Crystal record: CrPt6In (P4/mmm)

The starting structure is a calculated one from the Alexandria database (agm005756509).

Method
VASP relaxed the cell in PBEsol, with PBE PAW potentials (Cr_pv, In_d, Pt), a 500 eV cutoff, Gaussian smearing of 0.1 eV. That geometry also served for PBEsol+SOC (VASP).

Computing times, on virtual CPUs of a shared Intel Xeon server
Method | k-points | One run
PBEsol (VASP) | 10×10×5 | not given
PBEsol+SOC (VASP) | 10×10×5 | not given
OFR2 (VASP) | 10×10×5 | not given
r2SCAN (VASP) | 10×10×5 | not given
PBEsol+DMFT (w2dynamics) | 10×10×6 | 7.5 min on 8 CPUs
One run is the wall time to compute the 8-atom cell from scratch, at fixed geometry with those k-points, plus any analysis of its bands, orbitals and charges, which differs between methods. DMFT's k-points and times are for primitive cells, which can have fewer atoms, and one run covers its bands and all the iterations of its loop.

The anisotropy is the energy with the spins across an axis, as a mean over such directions, less that with them along it. Here that axis is the crystal's main axis of symmetry. It is the spin-orbit part alone, with no dipolar or shape energy, for a perfectly ordered crystal at 0 K, from the magnetic force theorem on a finer k-mesh than the one listed (in the first method, 17×17×8). In tests on 17 metals, PBEsol gave the measured sign for 16, but came within a factor of two for only 10. Bulk CrPt6In was computed with parallel spins. At its relaxed geometry under PBEsol, one antiparallel start ends about 65 meV per magnetic atom higher, and no other order was tried.

Structure
The crystal is tetragonal (P4/mmm). Its primitive cell in JSON:
{"lattice_angstrom": [[3.9218, 0.0, 0.0], [0.0, 3.9218, 0.0], [0.0, 0.0, 7.877]], "species": ["Cr", "In", "Pt", "Pt", "Pt", "Pt", "Pt", "Pt"], "fractional": [[0.0, 0.0, 0.0], [0.0, 0.0, 0.5], [0.5, 0.5, 0.0], [0.5, 0.5, 0.5], [0.0, 0.5, 0.237], [0.0, 0.5, 0.763], [0.5, 0.0, 0.237], [0.5, 0.0, 0.763]]}

Stability
At 0 K, the machine-learned potential MACE-MPA-0 finds no imaginary vibration in a supercell of 32 atoms.

Properties
Method | Formation energy (eV/atom) | Spin moment per atom (μB) | Volume per atom (Å³) | Magnetocrystalline anisotropy (positive for an easy axis), in meV/atom
PBEsol | −0.299 | 0.29 | 15.14 | −0.017
PBEsol+SOC | n/a | 0.29 | n/a | n/a

It has no band gap in PBEsol, and the states at the Fermi level are mainly Pt d and Cr d. In GPAW, PBEsol gives a magnetocrystalline anisotropy (positive for an easy axis) of −0.079 meV/atom. LDA in the program GPAW disagrees on the magnetocrystalline anisotropy (positive for an easy axis), giving −0.122 meV/atom. Dynamical mean-field theory (PBEsol+DMFT in w2dynamics; U = 4.5 eV and J = 0.7 eV on Cr d) describes the paramagnet at 600 K. Such results depend on U and J. The paramagnet is a bad metal, in which d electrons of Cr scatter too strongly to form quasiparticles, so it has no mass enhancement. It has unscreened d moments of up to 3.2 μB.